Relaxed structures: Sc2In2GaN5

Biaxial strain was applied to Sc2In2GaN5 in the (0001) plane. Positive strain is tensile. The atoms and the rest of the lattice relaxed, so that the only stress is the imposed one.

Sc2In2GaN5 (R3m), -1% biaxial strain in the (0001) plane, relaxed in PBEsol (Quantum ESPRESSO):
{"group": "R3m", "cell": {"a": 3.157, "c": 38.925}, "sites": [["Ga", "3a", 0, 0, 0.4023], ["In", "3a", 0, 0, 0.0028], ["In", "3a", 0, 0, 0.5987], ["N", "3a", 0, 0, 0.0992], ["N", "3a", 0, 0, 0.3008], ["N", "3a", 0, 0, 0.498], ["N", "3a", 0, 0, 0.7058], ["N", "3a", 0, 0, 0.8966], ["Sc", "3a", 0, 0, 0.1979], ["Sc", "3a", 0, 0, 0.798]]}

Sc2In2GaN5 (R3m), -0.5% biaxial strain in the (0001) plane, relaxed in PBEsol (Quantum ESPRESSO):
{"group": "R3m", "cell": {"a": 3.173, "c": 38.826}, "sites": [["Ga", "3a", 0, 0, 0.4023], ["In", "3a", 0, 0, 0.0028], ["In", "3a", 0, 0, 0.5987], ["N", "3a", 0, 0, 0.0992], ["N", "3a", 0, 0, 0.3008], ["N", "3a", 0, 0, 0.498], ["N", "3a", 0, 0, 0.7058], ["N", "3a", 0, 0, 0.8966], ["Sc", "3a", 0, 0, 0.1979], ["Sc", "3a", 0, 0, 0.798]]}

Sc2In2GaN5 (R3m), +0.5% biaxial strain in the (0001) plane, relaxed in PBEsol (Quantum ESPRESSO):
{"group": "R3m", "cell": {"a": 3.205, "c": 38.629}, "sites": [["Ga", "3a", 0, 0, 0.5977], ["In", "3a", 0, 0, 0.4013], ["In", "3a", 0, 0, 0.9973], ["N", "3a", 0, 0, 0.1034], ["N", "3a", 0, 0, 0.2943], ["N", "3a", 0, 0, 0.5019], ["N", "3a", 0, 0, 0.6992], ["N", "3a", 0, 0, 0.9007], ["Sc", "3a", 0, 0, 0.202], ["Sc", "3a", 0, 0, 0.8021]]}

Sc2In2GaN5 (R3m), +1% biaxial strain in the (0001) plane, relaxed in PBEsol (Quantum ESPRESSO):
{"group": "R3m", "cell": {"a": 3.221, "c": 38.531}, "sites": [["Ga", "3a", 0, 0, 0.4022], ["In", "3a", 0, 0, 0.0027], ["In", "3a", 0, 0, 0.5987], ["N", "3a", 0, 0, 0.0993], ["N", "3a", 0, 0, 0.3008], ["N", "3a", 0, 0, 0.4981], ["N", "3a", 0, 0, 0.7057], ["N", "3a", 0, 0, 0.8966], ["Sc", "3a", 0, 0, 0.1979], ["Sc", "3a", 0, 0, 0.798]]}

Sc2In2GaN5 (R3m), +1% biaxial strain in the (0001) plane, other dimensions held, relaxed in PBEsol (Quantum ESPRESSO):
{"group": "R3m", "cell": {"a": 3.221, "c": 38.727}, "sites": [["Ga", "3a", 0, 0, 0.4022], ["In", "3a", 0, 0, 0.0027], ["In", "3a", 0, 0, 0.5987], ["N", "3a", 0, 0, 0.0994], ["N", "3a", 0, 0, 0.3008], ["N", "3a", 0, 0, 0.4981], ["N", "3a", 0, 0, 0.7057], ["N", "3a", 0, 0, 0.8966], ["Sc", "3a", 0, 0, 0.1979], ["Sc", "3a", 0, 0, 0.798]]}
